Relaxed structures: PdAg5

In PdAg5, every Pd atom was replaced by Ni or Cu. Each began in the structure of PdAg5, and the atoms and the lattice relaxed within its symmetry.

PdAg5 (Cmmm), relaxed in r2SCAN (VASP):
{"group": "Cmmm", "cell": {"a": 4.104, "b": 12.13, "c": 4.064}, "sites": [["Ag", "2c", 0, 0.5, 0.5], ["Ag", "4i", 0, 0.3346, 0], ["Ag", "4j", 0, 0.1646, 0.5], ["Pd", "2a", 0, 0, 0]]}

PdAg5 (Cmmm), relaxed in PBEsol (VASP):
{"group": "Cmmm", "cell": {"a": 4.047, "b": 12.0, "c": 4.007}, "sites": [["Ag", "2c", 0, 0.5, 0.5], ["Ag", "4i", 0, 0.3345, 0], ["Ag", "4j", 0, 0.1649, 0.5], ["Pd", "2a", 0, 0, 0]]}

NiAg5 (Cmmm), relaxed in PBEsol (VASP):
{"group": "Cmmm", "cell": {"a": 3.994, "b": 11.844, "c": 3.948}, "sites": [["Ag", "2c", 0, 0.5, 0.5], ["Ag", "4i", 0, 0.3375, 0], ["Ag", "4j", 0, 0.1617, 0.5], ["Ni", "2a", 0, 0, 0]]}

CuAg5 (Cmmm), relaxed in PBEsol (VASP):
{"group": "Cmmm", "cell": {"a": 3.969, "b": 11.936, "c": 4.003}, "sites": [["Ag", "2c", 0, 0.5, 0.5], ["Ag", "4i", 0, 0.3373, 0], ["Ag", "4j", 0, 0.1634, 0.5], ["Cu", "2a", 0, 0, 0]]}

NiAg5 (Cmmm), held on the lattice of PdAg5, relaxed in r2SCAN (VASP):
{"group": "Cmmm", "cell": {"a": 4.104, "b": 12.13, "c": 4.064}, "sites": [["Ag", "2c", 0, 0.5, 0.5], ["Ag", "4i", 0, 0.3382, 0], ["Ag", "4j", 0, 0.1605, 0.5], ["Ni", "2a", 0, 0, 0]]}

NiAg5 (Cmmm), held on the lattice of PdAg5, relaxed in PBEsol (VASP):
{"group": "Cmmm", "cell": {"a": 4.047, "b": 12.0, "c": 4.007}, "sites": [["Ag", "2c", 0, 0.5, 0.5], ["Ag", "4i", 0, 0.3378, 0], ["Ag", "4j", 0, 0.1614, 0.5], ["Ni", "2a", 0, 0, 0]]}
